Relaxed structures: Cs2NaYbCl6

Biaxial strain was applied to Cs2NaYbCl6 in the (001) plane. Positive strain is tensile. The atoms and the rest of the lattice relaxed, so that the only stress is the imposed one.

Cs2NaYbCl6 (Fm-3m), -2.4% biaxial strain in the (001) plane, relaxed in HSE06 (VASP):
{"group": "I4/mmm", "cell": {"a": 7.414, "c": 10.905}, "sites": [["Cl", "4e", 0, 0, 0.2625], ["Cl", "8h", 0.2438, 0.2438, 0.5], ["Cs", "4d", 0, 0.5, 0.25], ["Na", "2a", 0, 0, 0], ["Yb", "2b", 0, 0, 0.5]]}

Cs2NaYbCl6 (Fm-3m), -2.4% biaxial strain in the (001) plane, relaxed in PBEsol (VASP):
{"group": "I4/mmm", "cell": {"a": 7.296, "c": 10.702}, "sites": [["Cl", "4e", 0, 0, 0.2599], ["Cl", "8h", 0.2454, 0.2454, 0.5], ["Cs", "4d", 0, 0.5, 0.25], ["Na", "2a", 0, 0, 0], ["Yb", "2b", 0, 0, 0.5]]}

Cs2NaYbCl6 (Fm-3m), -2.4% biaxial strain in the (001) plane, relaxed in r2SCAN (VASP):
{"group": "I4/mmm", "cell": {"a": 7.342, "c": 10.779}, "sites": [["Cl", "4e", 0, 0, 0.2599], ["Cl", "8h", 0.2456, 0.2456, 0.5], ["Cs", "4d", 0, 0.5, 0.25], ["Na", "2a", 0, 0, 0], ["Yb", "2b", 0, 0, 0.5]]}

Cs2NaYbCl6 (Fm-3m), -1.2% biaxial strain in the (001) plane, relaxed in HSE06 (VASP):
{"group": "I4/mmm", "cell": {"a": 7.505, "c": 10.818}, "sites": [["Cl", "4e", 0, 0, 0.2611], ["Cl", "8h", 0.2421, 0.2421, 0.5], ["Cs", "4d", 0, 0.5, 0.25], ["Na", "2a", 0, 0, 0], ["Yb", "2b", 0, 0, 0.5]]}

Cs2NaYbCl6 (Fm-3m), -1.2% biaxial strain in the (001) plane, relaxed in PBEsol (VASP):
{"group": "I4/mmm", "cell": {"a": 7.386, "c": 10.635}, "sites": [["Cl", "4e", 0, 0, 0.2589], ["Cl", "8h", 0.2438, 0.2438, 0.5], ["Cs", "4d", 0, 0.5, 0.25], ["Na", "2a", 0, 0, 0], ["Yb", "2b", 0, 0, 0.5]]}

Cs2NaYbCl6 (Fm-3m), -1.2% biaxial strain in the (001) plane, relaxed in r2SCAN (VASP):
{"group": "I4/mmm", "cell": {"a": 7.432, "c": 10.706}, "sites": [["Cl", "4e", 0, 0, 0.2588], ["Cl", "8h", 0.244, 0.244, 0.5], ["Cs", "4d", 0, 0.5, 0.25], ["Na", "2a", 0, 0, 0], ["Yb", "2b", 0, 0, 0.5]]}

Cs2NaYbCl6 (Fm-3m), +1.2% biaxial strain in the (001) plane, relaxed in HSE06 (VASP):
{"group": "I4/mmm", "cell": {"a": 7.688, "c": 10.672}, "sites": [["Cl", "4e", 0, 0, 0.2585], ["Cl", "8h", 0.2382, 0.2382, 0.5], ["Cs", "4d", 0, 0.5, 0.25], ["Na", "2a", 0, 0, 0], ["Yb", "2b", 0, 0, 0.5]]}

Cs2NaYbCl6 (Fm-3m), +1.2% biaxial strain in the (001) plane, relaxed in PBEsol (VASP):
{"group": "I4/mmm", "cell": {"a": 7.565, "c": 10.514}, "sites": [["Cl", "4e", 0, 0, 0.257], ["Cl", "8h", 0.2402, 0.2402, 0.5], ["Cs", "4d", 0, 0.5, 0.25], ["Na", "2a", 0, 0, 0], ["Yb", "2b", 0, 0, 0.5]]}

Cs2NaYbCl6 (Fm-3m), +1.2% biaxial strain in the (001) plane, relaxed in r2SCAN (VASP):
{"group": "I4/mmm", "cell": {"a": 7.613, "c": 10.576}, "sites": [["Cl", "4e", 0, 0, 0.2568], ["Cl", "8h", 0.2404, 0.2404, 0.5], ["Cs", "4d", 0, 0.5, 0.25], ["Na", "2a", 0, 0, 0], ["Yb", "2b", 0, 0, 0.5]]}

Cs2NaYbCl6 (Fm-3m), +2.4% biaxial strain in the (001) plane, relaxed in HSE06 (VASP):
{"group": "I4/mmm", "cell": {"a": 7.779, "c": 10.608}, "sites": [["Cl", "4e", 0, 0, 0.2574], ["Cl", "8h", 0.2362, 0.2362, 0.5], ["Cs", "4d", 0, 0.5, 0.25], ["Na", "2a", 0, 0, 0], ["Yb", "2b", 0, 0, 0.5]]}

Cs2NaYbCl6 (Fm-3m), +2.4% biaxial strain in the (001) plane, relaxed in PBEsol (VASP):
{"group": "I4/mmm", "cell": {"a": 7.655, "c": 10.461}, "sites": [["Cl", "4e", 0, 0, 0.2561], ["Cl", "8h", 0.2383, 0.2383, 0.5], ["Cs", "4d", 0, 0.5, 0.25], ["Na", "2a", 0, 0, 0], ["Yb", "2b", 0, 0, 0.5]]}

Cs2NaYbCl6 (Fm-3m), +2.4% biaxial strain in the (001) plane, relaxed in r2SCAN (VASP):
{"group": "I4/mmm", "cell": {"a": 7.703, "c": 10.519}, "sites": [["Cl", "4e", 0, 0, 0.2558], ["Cl", "8h", 0.2385, 0.2385, 0.5], ["Cs", "4d", 0, 0.5, 0.25], ["Na", "2a", 0, 0, 0], ["Yb", "2b", 0, 0, 0.5]]}

Cs2NaYbCl6 (Fm-3m), +2.4% biaxial strain in the (001) plane, other dimensions held, relaxed in HSE06 (VASP):
{"group": "I4/mmm", "cell": {"a": 7.779, "c": 10.743}, "sites": [["Cl", "4e", 0, 0, 0.2594], ["Cl", "8h", 0.2363, 0.2363, 0.5], ["Cs", "4d", 0, 0.5, 0.25], ["Na", "2a", 0, 0, 0], ["Yb", "2b", 0, 0, 0.5]]}

Cs2NaYbCl6 (Fm-3m), +2.4% biaxial strain in the (001) plane, other dimensions held, relaxed in PBEsol (VASP):
{"group": "I4/mmm", "cell": {"a": 7.655, "c": 10.572}, "sites": [["Cl", "4e", 0, 0, 0.2577], ["Cl", "8h", 0.2383, 0.2383, 0.5], ["Cs", "4d", 0, 0.5, 0.25], ["Na", "2a", 0, 0, 0], ["Yb", "2b", 0, 0, 0.5]]}

Cs2NaYbCl6 (Fm-3m), +2.4% biaxial strain in the (001) plane, other dimensions held, relaxed in r2SCAN (VASP):
{"group": "I4/mmm", "cell": {"a": 7.703, "c": 10.639}, "sites": [["Cl", "4e", 0, 0, 0.2575], ["Cl", "8h", 0.2385, 0.2385, 0.5], ["Cs", "4d", 0, 0.5, 0.25], ["Na", "2a", 0, 0, 0], ["Yb", "2b", 0, 0, 0.5]]}
